Ba3CaFe2S9 (P3m1)

This crystal was modelled from Ba3CaRu2O9 (P-3m1) by replacing Ru by Fe, then replacing O by S.

PBEsol: plane-wave DFT (our DFT code), gave the structure
rMS-RPBEl: meta-GGA DFT (VASP), at the PBEsol geometry

Computing times, on virtual CPUs of a shared AMD EPYC server
Method | k-points | One run
PBEsol (our DFT code) | 5×5×4 | 1.9 min on 1 CPU
rMS-RPBEl (VASP) | 5×5×4 | not given
One run is the wall time to compute the 15-atom cell from scratch, at fixed geometry with those k-points, plus any analysis of its bands, orbitals and charges, which differs between methods.

To within 0.02 Å, the relaxed crystal has the higher symmetry P-3m1. A machine-learned potential finds that this structure, once disturbed, distorts and gains at least 129 meV per atom. In a test of crystals so near a higher symmetry, about one in twenty had stopped over 1 meV per atom short of its minimum. The formation energy's elemental references include the S8 molecule. rMS-RPBEl is a regularised meta-GGA “made simple”, meant for molecules on metals. The density of states is a broadened average over interpolated bands, and can be 20% or more from the value at the Fermi level itself. Bulk Ba3CaFe2S9 was computed with one antiparallel order, which can lower its symmetry. At its relaxed geometry under PBEsol, the parallel order ends about 90 meV per magnetic atom lower, so the moment, gap and stability given are not the ground state's.

Trigonal, P3m1 (No. 156), with a = 6.670 Å, c = 8.412 Å
S 3d (0.5001, 0.0002, 0.000), 3d (0.1786, 0.3573, 0.690), 3d (0.3571, 0.1786, 0.310)
Ca 1a (0, 0, 1/2)
Fe 1b (1/3, 2/3, 0.843), 1c (2/3, 1/3, 0.157)
Ba 1a (0, 0, 0.000), 1b (1/3, 2/3, 0.319), 1c (2/3, 1/3, 0.681)

At 0 K, PBEsol finds it unstable in this magnetic order.

Property | PBEsol | rMS-RPBEl
Formation energy (eV/atom) | −1.139 | n/a
Volume per atom (Å³) | 21.60 | n/a
Density of states within 0.4 eV of E_F (states/eV per atom) | 0.84 | 0.69
Highest phonon at Γ (cm⁻¹) | 398 | n/a

It has no band gap in PBEsol, and the states at the Fermi level are mainly S p and Fe d. r2SCAN in our DFT code has no result, as its relaxation didn't settle in 14 steps. The hybrid HSE06 in our DFT code has no result, as its electronic state failed the program's own checks.